Relaxed structures: BaPdSe2O6

In BaPdSe2O6, every Ba atom was replaced by Ca or Pb. Each began in the structure of BaPdSe2O6, and the atoms and the lattice relaxed within its symmetry.

BaPdSe2O6 (C2/c), relaxed in HSE06 (VASP):
{"group": "C2/c", "cell": {"a": 8.466, "b": 5.223, "c": 15.921, "beta": 92.37}, "sites": [["Ba", "4e", 0, 0.0417, 0.25], ["O", "8f", 0.0253, 0.2946, 0.4197], ["O", "8f", 0.0403, 0.2172, 0.6025], ["O", "8f", 0.1888, 0.4438, 0.193], ["Pd", "4a", 0, 0, 0], ["Se", "8f", 0.1366, 0.4956, 0.0922]]}

BaPdSe2O6 (C2/c), relaxed in PBEsol (VASP):
{"group": "C2/c", "cell": {"a": 8.387, "b": 5.196, "c": 15.488, "beta": 90.85}, "sites": [["Ba", "4e", 0, 0.0539, 0.25], ["O", "8f", 0.031, 0.3038, 0.4214], ["O", "8f", 0.06, 0.2074, 0.6036], ["O", "8f", 0.2018, 0.428, 0.189], ["Pd", "4a", 0, 0, 0], ["Se", "8f", 0.146, 0.4904, 0.0858]]}

CaPdSe2O6 (C2/c), relaxed in PBEsol (VASP):
{"group": "C2/c", "cell": {"a": 7.871, "b": 5.153, "c": 14.273, "beta": 91.02}, "sites": [["Ca", "4e", 0, 0.069, 0.25], ["O", "8f", 0.04, 0.2976, 0.4116], ["O", "8f", 0.049, 0.2043, 0.6165], ["O", "8f", 0.2077, 0.4163, 0.2064], ["Pd", "4a", 0, 0, 0], ["Se", "8f", 0.1459, 0.4944, 0.0966]]}

CaPdSe2O6 (C2/c), relaxed in r2SCAN (VASP):
{"group": "C2/c", "cell": {"a": 7.905, "b": 5.176, "c": 14.42, "beta": 91.64}, "sites": [["Ca", "4e", 0, 0.0659, 0.25], ["O", "8f", 0.038, 0.2947, 0.41], ["O", "8f", 0.043, 0.2102, 0.6165], ["O", "8f", 0.2042, 0.4207, 0.2081], ["Pd", "4a", 0, 0, 0], ["Se", "8f", 0.1421, 0.4943, 0.0996]]}

PbPdSe2O6 (C2/c), relaxed in PBEsol (VASP):
{"group": "C2/c", "cell": {"a": 8.046, "b": 5.172, "c": 15.238, "beta": 91.83}, "sites": [["O", "8f", 0.0392, 0.3025, 0.4204], ["O", "8f", 0.0486, 0.205, 0.6085], ["O", "8f", 0.1969, 0.4243, 0.198], ["Pb", "4e", 0, 0.0599, 0.25], ["Pd", "4a", 0, 0, 0], ["Se", "8f", 0.1431, 0.4938, 0.0923]]}

PbPdSe2O6 (C2/c), relaxed in r2SCAN (VASP):
{"group": "C2/c", "cell": {"a": 8.054, "b": 5.183, "c": 15.472, "beta": 92.2}, "sites": [["O", "8f", 0.0387, 0.2988, 0.4186], ["O", "8f", 0.0414, 0.211, 0.6079], ["O", "8f", 0.1899, 0.4292, 0.1999], ["Pb", "4e", 0, 0.0505, 0.25], ["Pd", "4a", 0, 0, 0], ["Se", "8f", 0.1384, 0.4926, 0.0955]]}

PbPdSe2O6 (C2/c), held on the lattice of BaPdSe2O6, relaxed in HSE06 (VASP):
{"group": "C2/c", "cell": {"a": 8.475, "b": 5.219, "c": 15.911, "beta": 92.32}, "sites": [["O", "8f", 0.0267, 0.2937, 0.4186], ["O", "8f", 0.036, 0.2133, 0.605], ["O", "8f", 0.1791, 0.4382, 0.198], ["Pb", "4e", 0, 0.0822, 0.25], ["Pd", "4a", 0, 0, 0], ["Se", "8f", 0.1327, 0.499, 0.0964]]}

PbPdSe2O6 (C2/c), held on the lattice of BaPdSe2O6, relaxed in PBEsol (VASP):
{"group": "C2/c", "cell": {"a": 8.387, "b": 5.195, "c": 15.49, "beta": 90.86}, "sites": [["O", "8f", 0.0301, 0.2983, 0.4186], ["O", "8f", 0.0475, 0.2047, 0.607], ["O", "8f", 0.1925, 0.4307, 0.1967], ["Pb", "4e", 0, 0.0707, 0.25], ["Pd", "4a", 0, 0, 0], ["Se", "8f", 0.1413, 0.4965, 0.0927]]}

PbPdSe2O6 (C2/c), held on the lattice of BaPdSe2O6, relaxed in r2SCAN (VASP):
{"group": "C2/c", "cell": {"a": 8.308, "b": 5.212, "c": 15.939, "beta": 91.16}, "sites": [["O", "8f", 0.0313, 0.2947, 0.418], ["O", "8f", 0.0386, 0.2104, 0.6057], ["O", "8f", 0.1828, 0.4365, 0.1975], ["Pb", "4e", 0, 0.0667, 0.25], ["Pd", "4a", 0, 0, 0], ["Se", "8f", 0.1361, 0.4964, 0.0956]]}
